Relaxed structures: CO2

In CO2, every O atom was replaced by S, Se or Te. Each began in the structure of CO2, and the atoms and the lattice relaxed within its symmetry.

CO2 (R-3m), relaxed in r2SCAN+D3(BJ) (our DFT code) (doubtful: two programs disagree under rVV10):
{"group": "R-3m", "cell": {"a": 5.208, "c": 5.385}, "sites": [["C", "3a", 0, 0, 0], ["O", "6c", 0, 0, 0.2155]]}

CO2 (R-3m), relaxed in LDA (GPAW):
{"group": "R-3m", "cell": {"a": 4.936, "c": 5.201}, "sites": [["C", "3a", 0, 0, 0], ["O", "6c", 0, 0, 0.2237]]}

CS2 (R-3m), relaxed in HSE06+D3 (VASP):
{"group": "R-3m", "cell": {"a": 6.783, "c": 6.813}, "sites": [["C", "3a", 0, 0, 0], ["S", "6c", 0, 0, 0.2262]]}

CS2 (R-3m), relaxed in rVV10 (VASP):
{"group": "R-3m", "cell": {"a": 6.324, "c": 6.524}, "sites": [["C", "3a", 0, 0, 0], ["S", "6c", 0, 0, 0.2391]]}

CS2 (R-3m), relaxed in r2SCAN+D3(BJ) (our DFT code):
{"group": "R-3m", "cell": {"a": 6.434, "c": 6.611}, "sites": [["C", "3a", 0, 0, 0], ["S", "6c", 0, 0, 0.2345]]}

CSe2 (R-3m), unstable to distortion according to a learned potential, relaxed in HSE06+D3 (VASP):
{"group": "R-3m", "cell": {"a": 7.023, "c": 7.27}, "sites": [["C", "3a", 0, 0, 0], ["Se", "6c", 0, 0, 0.2318]]}

CSe2 (R-3m), unstable to distortion according to a learned potential, relaxed in rVV10 (VASP):
{"group": "R-3m", "cell": {"a": 6.574, "c": 6.946}, "sites": [["C", "3a", 0, 0, 0], ["Se", "6c", 0, 0, 0.2469]]}

CSe2 (R-3m), unstable to distortion according to a learned potential, relaxed in r2SCAN+D3(BJ) (our DFT code):
{"group": "R-3m", "cell": {"a": 6.674, "c": 6.991}, "sites": [["C", "3a", 0, 0, 0], ["Se", "6c", 0, 0, 0.2415]]}

CSe2 (R-3m), unstable to distortion according to a learned potential, relaxed in LDA (SIESTA):
{"group": "R-3m", "cell": {"a": 6.269, "c": 6.727}, "sites": [["C", "3a", 0, 0, 0], ["Se", "6c", 0, 0, 0.2548]]}

CTe2 (R-3m), unstable to distortion according to a learned potential, relaxed in HSE06+D3 (VASP):
{"group": "R-3m", "cell": {"a": 7.284, "c": 7.874}, "sites": [["C", "3a", 0, 0, 0], ["Te", "6c", 0, 0, 0.2401]]}

CTe2 (R-3m), unstable to distortion according to a learned potential, relaxed in rVV10 (VASP):
{"group": "R-3m", "cell": {"a": 6.889, "c": 7.607}, "sites": [["C", "3a", 0, 0, 0], ["Te", "6c", 0, 0, 0.253]]}

CTe2 (R-3m), unstable to distortion according to a learned potential, relaxed in r2SCAN+D3(BJ) (our DFT code):
{"group": "R-3m", "cell": {"a": 6.989, "c": 7.649}, "sites": [["C", "3a", 0, 0, 0], ["Te", "6c", 0, 0, 0.248]]}

CTe2 (R-3m), unstable to distortion according to a learned potential, relaxed in LDA (GPAW):
{"group": "R-3m", "cell": {"a": 6.514, "c": 7.317}, "sites": [["C", "3a", 0, 0, 0], ["Te", "6c", 0, 0, 0.2582]]}
